Relaxed structures: Ag3CuAl2

In Ag3CuAl2, one Al atom in 8 (site 2 of 2) was replaced by Si, Zn or Ga. All runs used one cell of 24 atoms, in which the atoms and the lattice relaxed.

Ag3CuAl2 (P3m1), relaxed in HSE06:
{"group": "P3m1", "cell": {"a": 2.886, "c": 13.562}, "sites": [["Ag", "1a", 0, 0, 0.7462], ["Ag", "1c", "2/3", "1/3", 0.2472], ["Ag", "1c", "2/3", "1/3", 0.9265], ["Al", "1a", 0, 0, 0.4138], ["Al", "1c", "2/3", "1/3", 0.5804], ["Cu", "1a", 0, 0, 0.0859]]}

Ag3CuAl2 (P3m1), relaxed in HSE12s:
{"group": "P3m1", "cell": {"a": 2.888, "c": 13.631}, "sites": [["Ag", "1a", 0, 0, 0.2537], ["Ag", "1c", "2/3", "1/3", 0.0738], ["Ag", "1c", "2/3", "1/3", 0.7527], ["Al", "1a", 0, 0, 0.5857], ["Al", "1c", "2/3", "1/3", 0.4199], ["Cu", "1a", 0, 0, 0.9141]]}

Si substituting for Al (site 2 of 2) in Ag3CuAl2 (P3m1), 1 in 8, relaxed in r2SCAN:
{"group": "P3m1", "cell": {"a": 5.7, "c": 13.522}, "sites": [["Ag", "1a", 0, 0, 0.2527], ["Ag", "1b", "1/3", "2/3", 0.074], ["Ag", "1b", "1/3", "2/3", 0.7523], ["Ag", "3d", 0.3336, 0.1668, 0.0718], ["Ag", "3d", 0.3339, 0.167, 0.7567], ["Ag", "3d", 0.5001, 0.0002, 0.2524], ["Al", "1b", "1/3", "2/3", 0.4195], ["Al", "3d", 0.3329, 0.1665, 0.4194], ["Al", "3d", 0.5003, 0.0006, 0.5878], ["Cu", "1a", 0, 0, 0.9147], ["Cu", "3d", 0.008, 0.504, 0.9147], ["Si", "1a", 0, 0, 0.5785]]}

Si substituting for Al (site 2 of 2) in Ag3CuAl2 (P3m1), 1 in 8, relaxed in PBEsol:
{"group": "P3m1", "cell": {"a": 5.674, "c": 13.397}, "sites": [["Ag", "1a", 0, 0, 0.2516], ["Ag", "1b", "1/3", "2/3", 0.0732], ["Ag", "1b", "1/3", "2/3", 0.7544], ["Ag", "3d", 0.3332, 0.1666, 0.7564], ["Ag", "3d", 0.3333, 0.1666, 0.0723], ["Ag", "3d", 0.5001, 0.0002, 0.2511], ["Al", "1b", "1/3", "2/3", 0.4174], ["Al", "3d", 0.3324, 0.1662, 0.4178], ["Al", "3d", 0.5001, 0.0002, 0.5892], ["Cu", "1a", 0, 0, 0.9151], ["Cu", "3d", 0.0034, 0.5017, 0.9151], ["Si", "1a", 0, 0, 0.5822]]}

Si substituting for Al (site 2 of 2) in Ag3CuAl2 (P3m1), 1 in 8, relaxed in HSE06:
{"group": "P3m1", "cell": {"a": 5.755, "c": 13.624}, "sites": [["Ag", "1a", 0, 0, 0.2544], ["Ag", "1b", "1/3", "2/3", 0.0741], ["Ag", "1b", "1/3", "2/3", 0.7522], ["Ag", "3d", 0.3332, 0.1666, 0.0734], ["Ag", "3d", 0.3334, 0.1667, 0.7546], ["Ag", "3d", 0.5, 0.0001, 0.2532], ["Al", "1b", "1/3", "2/3", 0.4193], ["Al", "3d", 0.334, 0.167, 0.4195], ["Al", "3d", 0.5001, 0.0001, 0.5877], ["Cu", "1a", 0, 0, 0.9144], ["Cu", "3d", 0.0026, 0.5013, 0.9145], ["Si", "1a", 0, 0, 0.5773]]}

Si substituting for Al (site 2 of 2) in Ag3CuAl2 (P3m1), 1 in 8, relaxed in HSE12s:
{"group": "P3m1", "cell": {"a": 5.762, "c": 13.68}, "sites": [["Ag", "1a", 0, 0, 0.2544], ["Ag", "1b", "1/3", "2/3", 0.0743], ["Ag", "1b", "1/3", "2/3", 0.7521], ["Ag", "3d", 0.3332, 0.1666, 0.0738], ["Ag", "3d", 0.3334, 0.1667, 0.7544], ["Ag", "3d", 0.5, 0.0001, 0.2531], ["Al", "1b", "1/3", "2/3", 0.4196], ["Al", "3d", 0, 0.5, 0.5872], ["Al", "3d", 0.3341, 0.1671, 0.4199], ["Cu", "1a", 0, 0, 0.9143], ["Cu", "3d", 0.0023, 0.5011, 0.9145], ["Si", "1a", 0, 0, 0.5767]]}

Zn substituting for Al (site 2 of 2) in Ag3CuAl2 (P3m1), 1 in 8, relaxed in r2SCAN:
{"group": "P3m1", "cell": {"a": 5.731, "c": 13.348}, "sites": [["Ag", "1a", 0, 0, 0.2541], ["Ag", "1b", "1/3", "2/3", 0.0726], ["Ag", "1b", "1/3", "2/3", 0.7525], ["Ag", "3d", 0.3329, 0.1664, 0.7527], ["Ag", "3d", 0.3334, 0.1667, 0.0724], ["Ag", "3d", 0.5, 0, 0.2542], ["Al", "1b", "1/3", "2/3", 0.4208], ["Al", "3d", 0.3328, 0.1664, 0.4212], ["Al", "3d", 0.5004, 0.0009, 0.5871], ["Cu", "1a", 0, 0, 0.9135], ["Cu", "3d", 0.0003, 0.5002, 0.9135], ["Zn", "1a", 0, 0, 0.5833]]}

Zn substituting for Al (site 2 of 2) in Ag3CuAl2 (P3m1), 1 in 8, relaxed in PBEsol:
{"group": "P3m1", "cell": {"a": 5.699, "c": 13.233}, "sites": [["Ag", "1a", 0, 0, 0.2532], ["Ag", "1b", "1/3", "2/3", 0.0725], ["Ag", "1b", "1/3", "2/3", 0.7538], ["Ag", "3d", 0, 0.5, 0.2531], ["Ag", "3d", 0.3326, 0.1663, 0.7531], ["Ag", "3d", 0.3333, 0.1666, 0.0729], ["Al", "1b", "1/3", "2/3", 0.4194], ["Al", "3d", 0.3329, 0.1665, 0.4199], ["Al", "3d", 0.5002, 0.0004, 0.5881], ["Cu", "1a", 0, 0, 0.9141], ["Cu", "3d", 0.5009, 0.0018, 0.9141], ["Zn", "1a", 0, 0, 0.5835]]}

Zn substituting for Al (site 2 of 2) in Ag3CuAl2 (P3m1), 1 in 8, relaxed in HSE06:
{"group": "P3m1", "cell": {"a": 5.787, "c": 13.441}, "sites": [["Ag", "1a", 0, 0, 0.2553], ["Ag", "1b", "1/3", "2/3", 0.074], ["Ag", "1b", "1/3", "2/3", 0.7503], ["Ag", "3d", 0, 0.5, 0.2554], ["Ag", "3d", 0.3331, 0.1665, 0.751], ["Ag", "3d", 0.3335, 0.1667, 0.0739], ["Al", "1b", "1/3", "2/3", 0.4213], ["Al", "3d", 0.3329, 0.1665, 0.4212], ["Al", "3d", 0.5007, 0.0013, 0.5861], ["Cu", "1a", 0, 0, 0.9133], ["Cu", "3d", 0.0006, 0.5003, 0.9132], ["Zn", "1a", 0, 0, 0.5831]]}

Zn substituting for Al (site 2 of 2) in Ag3CuAl2 (P3m1), 1 in 8, relaxed in HSE12s:
{"group": "P3m1", "cell": {"a": 5.795, "c": 13.503}, "sites": [["Ag", "1a", 0, 0, 0.2551], ["Ag", "1b", "1/3", "2/3", 0.0742], ["Ag", "1b", "1/3", "2/3", 0.7503], ["Ag", "3d", 0.0001, 0.5, 0.2553], ["Ag", "3d", 0.3332, 0.1666, 0.751], ["Ag", "3d", 0.3334, 0.1667, 0.0742], ["Al", "1b", "1/3", "2/3", 0.4216], ["Al", "3d", 0.3329, 0.1665, 0.4214], ["Al", "3d", 0.5008, 0.0015, 0.5855], ["Cu", "1a", 0, 0, 0.9133], ["Cu", "3d", 0.0001, 0.5001, 0.9132], ["Zn", "1a", 0, 0, 0.5835]]}

Ga substituting for Al (site 2 of 2) in Ag3CuAl2 (P3m1), 1 in 8, relaxed in r2SCAN:
{"group": "P3m1", "cell": {"a": 5.727, "c": 13.457}, "sites": [["Ag", "1a", 0, 0, 0.2521], ["Ag", "1b", "1/3", "2/3", 0.075], ["Ag", "1b", "1/3", "2/3", 0.7499], ["Ag", "3d", 0.3342, 0.1671, 0.0713], ["Ag", "3d", 0.335, 0.1675, 0.7571], ["Ag", "3d", 0.5001, 0.0003, 0.2527], ["Al", "1b", "1/3", "2/3", 0.4196], ["Al", "3d", 0.333, 0.1665, 0.4186], ["Al", "3d", 0.5012, 0.0025, 0.5871], ["Cu", "1a", 0, 0, 0.9147], ["Cu", "3d", 0.0139, 0.507, 0.9145], ["Ga", "1a", 0, 0, 0.5847]]}

Ga substituting for Al (site 2 of 2) in Ag3CuAl2 (P3m1), 1 in 8, relaxed in PBEsol:
{"group": "P3m1", "cell": {"a": 5.704, "c": 13.31}, "sites": [["Ag", "1a", 0, 0, 0.2516], ["Ag", "1b", "1/3", "2/3", 0.0741], ["Ag", "1b", "1/3", "2/3", 0.752], ["Ag", "3d", 0.3338, 0.1669, 0.0721], ["Ag", "3d", 0.3346, 0.1673, 0.7569], ["Ag", "3d", 0.5001, 0.0001, 0.2517], ["Al", "1b", "1/3", "2/3", 0.4181], ["Al", "3d", 0.3333, 0.1666, 0.4172], ["Al", "3d", 0.501, 0.002, 0.5883], ["Cu", "1a", 0, 0, 0.9151], ["Cu", "3d", 0.0081, 0.504, 0.915], ["Ga", "1a", 0, 0, 0.5856]]}

Ga substituting for Al (site 2 of 2) in Ag3CuAl2 (P3m1), 1 in 8, relaxed in HSE06:
{"group": "P3m1", "cell": {"a": 5.781, "c": 13.562}, "sites": [["Ag", "1a", 0, 0, 0.2538], ["Ag", "1b", "1/3", "2/3", 0.0746], ["Ag", "1b", "1/3", "2/3", 0.7499], ["Ag", "3d", 0.0001, 0.5, 0.2535], ["Ag", "3d", 0.3337, 0.1669, 0.0732], ["Ag", "3d", 0.3345, 0.1673, 0.7549], ["Al", "1b", "1/3", "2/3", 0.4197], ["Al", "3d", 0.3336, 0.1668, 0.4187], ["Al", "3d", 0.5012, 0.0024, 0.5865], ["Cu", "1a", 0, 0, 0.9145], ["Cu", "3d", 0.0063, 0.5031, 0.9143], ["Ga", "1a", 0, 0, 0.5841]]}

Ga substituting for Al (site 2 of 2) in Ag3CuAl2 (P3m1), 1 in 8, relaxed in HSE12s:
{"group": "P3m1", "cell": {"a": 5.785, "c": 13.636}, "sites": [["Ag", "1a", 0, 0, 0.2537], ["Ag", "1b", "1/3", "2/3", 0.0747], ["Ag", "1b", "1/3", "2/3", 0.7501], ["Ag", "3d", 0.0001, 0.5001, 0.2534], ["Ag", "3d", 0.3337, 0.1668, 0.0736], ["Ag", "3d", 0.3344, 0.1672, 0.7546], ["Al", "1b", "1/3", "2/3", 0.4201], ["Al", "3d", 0.3336, 0.1668, 0.419], ["Al", "3d", 0.5011, 0.0022, 0.586], ["Cu", "1a", 0, 0, 0.9145], ["Cu", "3d", 0.0053, 0.5027, 0.9142], ["Ga", "1a", 0, 0, 0.584]]}
